Crystal record: LaPdAl5 (P4/mmm)

LaPdAl5 was built from YPdAl5 (P4/mmm) by replacing Y by La.

How was it computed?
The geometry is from PBEsol (our DFT code, 420 eV cutoff) under symmetry constraints. Values from the hybrid HSE06 (our DFT code) and the machine-learned potential PET-OMat-S follow a separate relaxation.

Computing times, on virtual CPUs of a shared AMD EPYC server
Method | k-points | One run
PBEsol (our DFT code) | 9×9×6 | 19 s on 1 CPU
r2SCAN (our DFT code) | 9×9×6 | 19 s on 1 CPU
HSE06 (our DFT code) | 7×7×5 | 2.8 min on 2 CPUs
PET-OMat-S | n/a | under 1 s on 1 CPU
One run is the wall time to compute the 7-atom cell from scratch, at fixed geometry with those k-points, plus any analysis of its bands, orbitals and charges, which differs between methods.

HSE06 tends to make a metal's bands too wide and its moments too large, so a GGA is often nearer to measurement. The density of states is a broadened average over interpolated bands, and can be 20% or more from the value at the Fermi level itself.

Where are the atoms?
The crystal is tetragonal (P4/mmm). Its primitive cell in JSON:
{"lattice_angstrom": [[4.3708, 0.0, 0.0], [0.0, 0.0, -4.3708], [0.0, 7.0488, 0.0]], "species": ["Al", "Al", "Al", "Al", "Al", "La", "Pd"], "fractional": [[0.5, 0.5, 0.0], [0.0, 0.5, 0.3057], [0.0, 0.5, 0.6943], [0.5, 0.0, 0.3057], [0.5, 0.0, 0.6943], [0.0, 0.0, 0.0], [0.0, 0.0, 0.5]]}

What does the calculation predict?
Property | PBEsol | HSE06 | PET-OMat-S
Formation energy (eV/atom) | −0.479 | −0.558 | −0.471
Volume per atom (Å³) | 19.24 | 19.48 | 19.79
Bulk modulus (GPa) | 86 | n/a | 79
Density of states at E_F (states/eV per atom) | 0.41 | 0.33 | n/a
Shear modulus (GPa) | 57 | n/a | 54
Debye temperature from elasticity (K) | 427 | n/a | 419
Highest phonon at Γ (cm⁻¹) | 327 | n/a | 315

It has no band gap in PBEsol. It has none in HSE06 either. Local-orbital BLYP in the program SIESTA disagrees on the volume per atom, giving 21.37 Å³.

What is known of its stability?
At 0 K, PBEsol finds no imaginary vibration at the zone centre.